Trigonal CaHf4O8 from first principles

CaHf4O8 was built from CaTi4O8 (R-3m) by replacing Ti by V, then replacing V by Hf.

How was it computed?
VASP relaxed the cell in PBEsol, with PBE PAW potentials (O, Ca_sv, Hf_pv), a 520 eV cutoff, Gaussian smearing of 0.1 eV. A copy was also relaxed with the machine-learned potential CHGNet 0.3.0.

Computing times, on virtual CPUs of a shared server
Method | k-points | One run
PBEsol (VASP) | 7×7×7 | 2.3 min on 4 CPUs
r2SCAN (VASP) | 7×7×7 | 4.4 min on 8 CPUs
CHGNet 0.3.0 | n/a | under 1 s on 1 CPU
One run is the wall time to compute the 13-atom cell from scratch, at fixed geometry with those k-points, plus any analysis of its bands, orbitals and charges, which differs between methods.

The density of states is a broadened average over interpolated bands, and can be 20% or more from the value at the Fermi level itself.

What does the calculation predict?
Property | PBEsol | CHGNet 0.3.0
Formation energy (eV/atom) | −3.200 | n/a
Volume per atom (Å³) | 14.71 | 14.55
Bulk modulus (GPa) | n/a | 51
Density of states within 0.4 eV of E_F (states/eV per atom) | 0.30 | n/a

It has no band gap in PBEsol, and the states at the Fermi level are mainly Hf d.

What is known of its stability?
At 0 K, CHGNet 0.3.0 finds it unstable, with imaginary vibration at the zone centre (down to 27i cm⁻¹).

Where are the atoms?
The crystal is trigonal (R-3m). Its primitive cell in POSCAR format:
CaHf4O8
1.0
3.1424 1.8143 5.5918
-3.1424 1.8143 5.5918
0 -3.6285 5.5918
O Ca Hf
8 1 4
Direct
0.2752 0.7609 0.7609
0.2391 0.2391 0.7248
0.7248 0.2391 0.2391
0.2391 0.7248 0.2391
0.2736 0.2736 0.2736
0.7264 0.7264 0.7264
0.7609 0.2752 0.7609
0.7609 0.7609 0.2752
0.5 0.5 0.5
0 0.5 0.5
0.5 0 0.5
0.5 0.5 0
0 0 0